HfZrMn4 (F-43m)

The starting structure is a calculated one from the Open Quantum Materials Database.

Method
We optimised the atoms and lattice with plane-wave PBEsol in our DFT code, keeping the symmetry. For comparison we relaxed it with the hybrid HSE06 (our DFT code), the machine-learned potential PET-OMat-S and r2SCAN (our DFT code).

Computing times, on virtual CPUs of a shared AMD EPYC server
Method | k-points | One run
PBEsol (our DFT code) | 9×9×9 | 50 s on 1 CPU
r2SCAN (our DFT code) | 9×9×9 | 60 s on 1 CPU
TM (VASP) | 9×9×9 | not given
HSE06 (our DFT code) | 7×7×7 | 72 s on 8 CPUs
PET-OMat-S | n/a | under 1 s on 1 CPU
PBEsol+DMFT (w2dynamics) | 10×10×10 | not given
One run is the wall time to compute the 6-atom cell from scratch, at fixed geometry with those k-points, plus any analysis of its bands, orbitals and charges, which differs between methods. DMFT's k-points and times are for primitive cells, which can have fewer atoms, and one run covers its bands and all the iterations of its loop.

The formation energy's elemental references include antiferromagnetic fcc Mn. HSE06 tends to make a metal's bands too wide and its moments too large, so a GGA is often nearer to measurement. The density of states is a broadened average over interpolated bands, and can be 20% or more from the value at the Fermi level itself. The spins were started parallel, and another order may lie lower. The k-mesh alone can make changes of about 3% in the density of states, so its trend here is hardly resolved.

Structure
The crystal is cubic (F-43m). Its primitive cell in POSCAR format:
HfZrMn4
1.0
-2.4413 3.4526 2.4413
0 0 4.8827
2.4413 3.4526 2.4413
Mn Zr Hf
4 1 1
Direct
0.3749 0.8754 0.3749
0.3749 0.3749 0.8754
0.3749 0.3749 0.3749
0.8754 0.3749 0.3749
0.75 0.75 0.75
0 0 0

Properties
Property | Method and value
Formation energy (eV/atom) | PBEsol gives −0.259, PET-OMat-S gives −0.268
Spin moment per atom (μB) | PBEsol gives 0.45, HSE06 gives 1.82, r2SCAN gives 0.76
Volume per atom (Å³) | PBEsol gives 13.72, PET-OMat-S gives 14.27
Bulk modulus (GPa) | PBEsol gives 206, PET-OMat-S gives 142
Density of states at E_F (states/eV per atom) | PBEsol gives 1.07, HSE06 gives 0.67, r2SCAN gives 0.90
Shear modulus (GPa) | PBEsol gives 56, PET-OMat-S gives 32
Debye temperature from elasticity (K) | PBEsol gives 334, PET-OMat-S gives 256

It has no band gap in PBEsol, and the states at the Fermi level are mainly Mn d. It has none in HSE06 either. Dynamical mean-field theory (PBEsol+DMFT in w2dynamics; U = 6 eV and J = 0.76 eV on Mn d) describes the paramagnet at 600 K. Such results depend on U and J. The paramagnet is a metal whose quasiparticles are damped, so its mass enhancement is rough. It has a mass enhancement of 1.8 and unscreened d moments of up to 0.8 μB.

Stability
At 0 K, PBEsol finds no imaginary vibration at the zone centre.